Computed properties of AlTiNbO6 (P42nm)

The starting structure is that of AlTiTaO6 (P4_2nm), with Ta replaced by Nb.

How was it computed?
PBEsol: plane-wave DFT (VASP), gave the structure
MACE-MPA-0: machine-learned potential, relaxed for itself
rSCAN: meta-GGA DFT (VASP), at the PBEsol geometry

Computing times, on virtual CPUs of a shared server
Method | k-points | One run
PBEsol (VASP) | 5×5×3 | 3.2 min on 1 CPU
rSCAN (VASP) | 5×5×3 | 5.6 min on 1 CPU
MACE-MPA-0 | n/a | under 1 s on 1 CPU
One run is the wall time to compute the 18-atom cell from scratch, at fixed geometry with those k-points, plus any analysis of its bands, orbitals and charges, which differs between methods.

A machine-learned potential finds that this structure, once disturbed, distorts and gains at least 6 meV per atom.

Where are the atoms?
The crystal is tetragonal (P42nm). Its primitive cell in extended XYZ format, in Å:
18
Lattice="3.2362 0 3.2362 3.2362 0 -3.2362 0 8.8395 0" pbc="T T T"
O 3.236 1.468 -1.939
O 3.236 4.464 -1.97
O 3.236 7.335 -1.995
O 3.236 1.468 1.939
O 3.236 4.464 1.97
O 3.236 7.335 1.995
O 1.995 2.916 0
O 1.939 5.888 0
O 1.97 0.045 0
O 4.478 2.916 0
O 4.534 5.888 0
O 4.503 0.045 0
Al 3.236 1.477 0
Al 0 5.897 0
Ti 3.236 4.4 0
Ti 0 8.82 0
Nb 3.236 7.364 0
Nb 0 2.945 0

What does the calculation predict?
Band gap (eV): PBEsol gives 1.87, rSCAN gives 2.35
Formation energy (eV/atom): PBEsol gives −2.985, MACE-MPA-0 gives −2.984
Volume per atom (Å³): PBEsol gives 10.29, MACE-MPA-0 gives 10.66
Harmonic-mean electron mass (m_e): PBEsol gives 1.239
Harmonic-mean hole mass (m_e): PBEsol gives 1.93

In PBEsol the gap is direct; the valence edge is mainly O p; the conduction edge is mainly Ti d and Nb d.

What is known of its stability?
At 0 K, MACE-MPA-0 finds it unstable, with imaginary vibration at the zone centre (down to 70i cm⁻¹).